Trigonal RuNb3VN5 from first principles

RuNb3VN5 was modelled from TaNb3VN5 (R3m; itself made from NbN by substitution) by replacing Ta by Ru.

Method
PBE: plane-wave DFT (VASP), gave the structure
MACE-MPA-0: machine-learned potential, relaxed for itself

Computing times, on virtual CPUs of a shared server
Method | k-points | One run
PBE (VASP) | 11×11×11 | 4.7 min on 16 CPUs
r2SCAN (VASP) | 11×11×11 | 13 min on 16 CPUs
MACE-MPA-0 | n/a | under 1 s on 1 CPU
One run is the wall time to compute the 10-atom cell from scratch, at fixed geometry with those k-points, plus any analysis of its bands, orbitals and charges, which differs between methods.

A machine-learned potential finds that this structure, once disturbed, distorts and gains at least 44 meV per atom. The density of states is a broadened average over interpolated bands, and can be 20% or more from the value at the Fermi level itself. The spins were started parallel, and another order may lie lower.

Properties
Formation energy (eV/atom): PBE gives −0.645, MACE-MPA-0 gives −0.636
Spin moment per atom (μB): PBE gives 0.05
Volume per atom (Å³): PBE gives 10.32, MACE-MPA-0 gives 10.41
Density of states at E_F (states/eV per atom): PBE gives 0.56

It has no band gap in PBE, and the states at the Fermi level are mainly V d and Nb d. With 15×15×15 k-points in place of 11×11×11, PBE gives a spin moment per atom of 0.02 μB.

Stability
At 0 K, MACE-MPA-0 finds it unstable, with imaginary vibration at the zone centre (down to 97i cm⁻¹).

Structure
The crystal is trigonal (R3m). Its primitive cell in JSON:
{"lattice_angstrom": [[-1.5606, 2.7031, 0.0], [1.5606, 2.7031, 0.0], [-1.5606, -0.901, -12.2282]], "species": ["N", "N", "N", "N", "N", "V", "Nb", "Nb", "Nb", "Ru"], "fractional": [[0.0062, 0.9877, 0.9815], [0.602, 0.796, 0.194], [0.1985, 0.603, 0.4044], [0.7999, 0.4002, 0.6003], [0.4016, 0.1969, 0.7953], [0.6987, 0.6025, 0.9038], [0.3041, 0.3919, 0.0878], [0.8979, 0.2042, 0.3063], [0.498, 0.0039, 0.5059], [0.0931, 0.8138, 0.7207]]}